Relaxed structures: SnGeSe2

Films of SnGeSe2 with (110) faces were cut to different thicknesses. Each has the bulk's composition, and bare surfaces. Indices refer to the conventional cell of the ordered crystal (Cmc21). On the tetragonal axes of the simpler crystal in which Ge and Sn aren't told apart, (110) is of the type {100}. The in-plane lattice was held at the bulk's, and all atoms relaxed.

SnGeSe2 (Cmc21), relaxed in r2SCAN (VASP):
{"group": "Cmc2_1", "cell": {"a": 5.872, "b": 5.942, "c": 11.966}, "sites": [["Ge", "4a", 0, 0.0265, 0.5062], ["Se", "4a", 0, 0.0167, 0.721], ["Se", "4a", 0, 0.4592, 0.4845], ["Sn", "4a", 0, 0.4687, 0.2468]]}

SnGeSe2 (Cmc21), relaxed in PBE (Quantum ESPRESSO):
{"group": "Cmc2_1", "cell": {"a": 5.896, "b": 5.961, "c": 12.054}, "sites": [["Ge", "4a", 0, 0.0299, 0.5058], ["Se", "4a", 0, 0.0168, 0.7221], ["Se", "4a", 0, 0.4707, 0.485], ["Sn", "4a", 0, 0.476, 0.2456]]}

SnGeSe2 (Cmc21), relaxed in LDA (SIESTA):
{"group": "Cmc2_1", "cell": {"a": 5.801, "b": 5.826, "c": 11.753}, "sites": [["Ge", "4a", 0, 0.0212, 0.5016], ["Se", "4a", 0, 0.0078, 0.7264], ["Se", "4a", 0, 0.4834, 0.4862], ["Sn", "4a", 0, 0.4892, 0.2443]]}

The (110) surface of SnGeSe2 (Cmc21), 4.2 Å film, relaxed in r2SCAN (VASP):
8
Lattice="4.1792 0 0 0 11.9633 0 0 0 17.0056" pbc="T T F"
Sn 2.117 8.95 7.189
Se 2.117 11.648 7.237
Se 0.028 2.629 8.019
Ge 0.028 6.184 8.243
Ge 0.028 0.202 8.763
Se 0.028 8.611 8.986
Sn 2.117 2.969 9.817
Se 2.117 5.666 9.769

The (110) surface of SnGeSe2 (Cmc21), 4.2 Å film, relaxed in PBE (Quantum ESPRESSO):
8
Lattice="4.1918 0 0 0 12.0579 0 0 0 17.0056" pbc="T T F"
Se 2.124 11.727 7.163
Sn 2.124 8.996 7.254
Se 0.028 2.674 7.926
Ge 0.028 6.246 8.31
Ge 0.028 0.217 8.696
Se 0.028 8.703 9.08
Sn 2.124 2.967 9.752
Se 2.124 5.698 9.843

The (110) surface of SnGeSe2 (Cmc21), 4.2 Å film, relaxed in LDA (SIESTA):
8
Lattice="4.112 0 0 0 11.7529 0 0 0 17.0056" pbc="T T F"
Se 2.083 11.374 7.136
Sn 2.083 8.684 7.52
Se 0.027 2.682 7.651
Ge 0.027 6.154 8.358
Ge 0.027 0.278 8.648
Se 0.027 8.558 9.354
Sn 2.083 2.808 9.486
Se 2.083 5.498 9.87

The (110) surface of SnGeSe2 (Cmc21), 8.3 Å film, relaxed in r2SCAN (VASP):
16
Lattice="4.1792 0 0 0 11.9633 0 0 0 21.1675" pbc="T T F"
Sn 2.131 9.297 6.308
Se 2.131 11.776 7.329
Ge 0.042 5.959 7.876
Se 0.042 8.486 7.947
Se 0.042 2.419 8.806
Ge 0.042 11.871 8.952
Se 2.131 5.855 9.481
Sn 2.131 3.161 10.487
Sn 2.131 9.142 10.681
Se 2.131 11.836 11.686
Ge 0.042 5.889 12.215
Se 0.042 8.4 12.362
Se 0.042 2.505 13.22
Ge 0.042 11.941 13.292
Se 2.131 5.794 13.839
Sn 2.131 3.315 14.859

The (110) surface of SnGeSe2 (Cmc21), 8.3 Å film, relaxed in PBE (Quantum ESPRESSO):
16
Lattice="4.1918 0 0 0 12.0579 0 0 0 21.1675" pbc="T T F"
Sn 2.138 9.345 6.311
Se 2.138 11.899 7.183
Se 0.042 8.59 8.011
Ge 0.042 6.02 8.071
Se 0.042 2.475 8.73
Ge 0.042 11.99 8.834
Se 2.138 5.926 9.696
Sn 2.138 3.043 10.503
Sn 2.138 9.072 10.665
Se 2.138 11.955 11.472
Ge 0.042 5.961 12.333
Se 0.042 8.504 12.437
Ge 0.042 12.049 13.096
Se 0.042 2.561 13.156
Se 2.138 5.87 13.984
Sn 2.138 3.316 14.857

The (110) surface of SnGeSe2 (Cmc21), 8.3 Å film, relaxed in LDA (SIESTA):
16
Lattice="4.112 0 0 0 11.7529 0 0 0 21.1675" pbc="T T F"
Sn 2.097 9.177 6.271
Se 2.097 11.645 7.35
Se 0.041 8.334 7.926
Ge 0.041 5.754 8.029
Se 0.041 2.427 8.935
Ge 0.041 11.626 9.013
Se 2.097 5.811 9.672
Sn 2.097 8.891 10.46
Sn 2.097 3.014 10.707
Se 2.097 11.688 11.495
Ge 0.041 5.749 12.154
Se 0.041 8.303 12.232
Ge 0.041 11.631 13.138
Se 0.041 2.457 13.241
Se 2.097 5.768 13.817
Sn 2.097 3.301 14.896

The (110) surface of SnGeSe2 (Cmc21), 12.5 Å film, relaxed in r2SCAN (VASP):
24
Lattice="4.1792 0 0 0 11.9633 0 0 0 25.3294" pbc="T T F"
Sn 2.145 9.529 5.869
Se 2.145 11.875 7.15
Se 0.056 8.554 7.405
Ge 0.056 6.028 7.753
Ge 0.056 11.768 8.791
Se 0.056 2.289 9.022
Se 2.145 6.141 9.352
Sn 2.145 8.91 9.996
Sn 2.145 2.698 10.819
Se 2.145 0.028 11.597
Se 0.056 8.466 11.781
Ge 0.056 5.966 12.101
Ge 0.056 11.948 13.228
Se 0.056 2.485 13.548
Se 2.145 6.01 13.732
Sn 2.145 8.68 14.51
Sn 2.145 2.928 15.333
Se 2.145 0.159 15.977
Se 0.056 8.271 16.307
Ge 0.056 5.787 16.539
Ge 0.056 0.046 17.577
Se 0.056 2.572 17.925
Se 2.145 5.893 18.18
Sn 2.145 3.547 19.461

The (110) surface of SnGeSe2 (Cmc21), 12.5 Å film, relaxed in PBE (Quantum ESPRESSO):
24
Lattice="4.1918 0 0 0 12.0579 0 0 0 25.3294" pbc="T T F"
Sn 2.152 9.473 5.947
Se 2.152 11.911 7.097
Se 0.056 8.558 7.55
Ge 0.056 6.01 7.966
Ge 0.056 11.875 8.76
Se 0.056 2.34 8.856
Se 2.152 6.151 9.582
Sn 2.152 9.058 10.121
Sn 2.152 2.734 10.685
Se 2.152 0.014 11.478
Se 0.056 8.663 11.957
Ge 0.056 6.114 12.187
Ge 0.056 0.085 13.143
Se 0.056 2.634 13.372
Se 2.152 6.043 13.851
Sn 2.152 8.763 14.644
Sn 2.152 3.029 15.208
Se 2.152 0.122 15.748
Se 0.056 8.369 16.474
Ge 0.056 5.846 16.569
Ge 0.056 12.039 17.363
Se 0.056 2.529 17.78
Se 2.152 5.882 18.232
Sn 2.152 3.444 19.382

The (110) surface of SnGeSe2 (Cmc21), 12.5 Å film, relaxed in LDA (SIESTA):
24
Lattice="4.112 0 0 0 11.7529 0 0 0 25.3294" pbc="T T F"
Sn 2.111 9.11 6.224
Se 2.111 11.571 7.316
Se 0.055 8.239 7.87
Ge 0.055 5.657 8.127
Se 0.055 2.373 8.901
Ge 0.055 11.59 8.991
Se 2.111 5.808 9.764
Sn 2.111 9.112 10.283
Sn 2.111 2.898 10.712
Se 2.111 0.008 11.502
Ge 0.055 5.935 12.141
Se 0.055 8.503 12.07
Ge 0.055 0.058 13.189
Se 0.055 2.627 13.259
Se 2.111 5.885 13.828
Sn 2.111 8.775 14.618
Sn 2.111 3.236 15.046
Se 2.111 11.685 15.566
Ge 0.055 5.713 16.338
Se 0.055 8.25 16.429
Ge 0.055 11.534 17.202
Se 0.055 2.362 17.459
Se 2.111 5.695 18.013
Sn 2.111 3.233 19.106
